Relaxed structures: Ta3W2Ru5

In Ta3W2Ru5, every Ru atom was replaced by Al or Pt. Each began in the structure of Ta3W2Ru5, and the atoms and the lattice relaxed within its symmetry.

Ta3W2Al5 (P4/mmm), held on the lattice of Ta3W2Ru5, relaxed in PBEsol (GPAW):
{"group": "P4/mmm", "cell": {"a": 2.909, "c": 17.883}, "sites": [["Al", "1a", 0, 0, 0], ["Al", "2g", 0, 0, 0.2067], ["Al", "2g", 0, 0, 0.397], ["Ta", "1d", 0.5, 0.5, 0.5], ["Ta", "2h", 0.5, 0.5, 0.1036], ["W", "2h", 0.5, 0.5, 0.3018]]}
